Relaxed structures: RuMo3

In RuMo3, every Mo atom was replaced by Nb, Ta or Re. Each began in the structure of RuMo3, and the atoms and the lattice relaxed within its symmetry.

RuNb3 (P21/m), relaxed in r2SCAN (VASP):
{"group": "P2_1/m", "cell": {"a": 6.452, "b": 3.234, "c": 6.453, "beta": 90.09}, "sites": [["Nb", "2e", 0.1178, 0.25, 0.1346], ["Nb", "2e", 0.3654, 0.75, 0.3824], ["Nb", "2e", 0.3727, 0.75, 0.8727], ["Ru", "2e", 0.1349, 0.25, 0.635]]}

RuNb3 (started in P21/m), relaxed in PBEsol (GPAW) (doubtful: it relaxed to a cell whose proportions differ from the given one's by over 8%):
{"group": "Cmcm", "cell": {"a": 9.052, "b": 9.032, "c": 3.21}, "sites": [["Nb", "4c", 0, 0.3731, 0.25], ["Nb", "8g", 0.2423, 0.1238, 0.25], ["Ru", "4c", 0, 0.1344, 0.75]]}

RuTa3 (P21/m), relaxed in r2SCAN (VASP):
{"group": "P2_1/m", "cell": {"a": 6.473, "b": 3.223, "c": 6.475, "beta": 90.49}, "sites": [["Ru", "2e", 0.1351, 0.25, 0.3647], ["Ta", "2e", 0.1158, 0.25, 0.8648], ["Ta", "2e", 0.3648, 0.75, 0.6158], ["Ta", "2e", 0.3722, 0.75, 0.1279]]}

RuTa3 (started in P21/m), relaxed in PBEsol (GPAW) (doubtful: it relaxed to a cell whose proportions differ from the given one's by over 8%):
{"group": "Cmcm", "cell": {"a": 9.046, "b": 9.118, "c": 3.211}, "sites": [["Ru", "4c", 0, 0.3655, 0.75], ["Ta", "4c", 0, 0.1275, 0.25], ["Ta", "8g", 0.241, 0.3756, 0.25]]}

RuRe3 (P21/m), relaxed in PBEsol (GPAW):
{"group": "P2_1/m", "cell": {"a": 5.448, "b": 2.718, "c": 7.727, "beta": 90.09}, "sites": [["Re", "2e", 0.1268, 0.25, 0.878], ["Re", "2e", 0.1304, 0.25, 0.3688], ["Re", "2e", 0.3776, 0.75, 0.6255], ["Ru", "2e", 0.3722, 0.75, 0.129]]}

RuNb3 (P21/m), held on the lattice of RuMo3, relaxed in r2SCAN (VASP):
{"group": "P2_1/m", "cell": {"a": 5.433, "b": 2.745, "c": 8.237, "beta": 90.84}, "sites": [["Nb", "2e", 0.1243, 0.75, 0.6401], ["Nb", "2e", 0.1442, 0.75, 0.1026], ["Nb", "2e", 0.3751, 0.25, 0.367], ["Ru", "2e", 0.3806, 0.25, 0.8821]]}

RuNb3 (P21/m), held on the lattice of RuMo3, relaxed in PBEsol (GPAW):
{"group": "P2_1/m", "cell": {"a": 5.412, "b": 2.739, "c": 8.093, "beta": 90.7}, "sites": [["Nb", "2e", 0.1256, 0.75, 0.6399], ["Nb", "2e", 0.1423, 0.75, 0.1034], ["Nb", "2e", 0.3748, 0.25, 0.3668], ["Ru", "2e", 0.3804, 0.25, 0.8824]]}
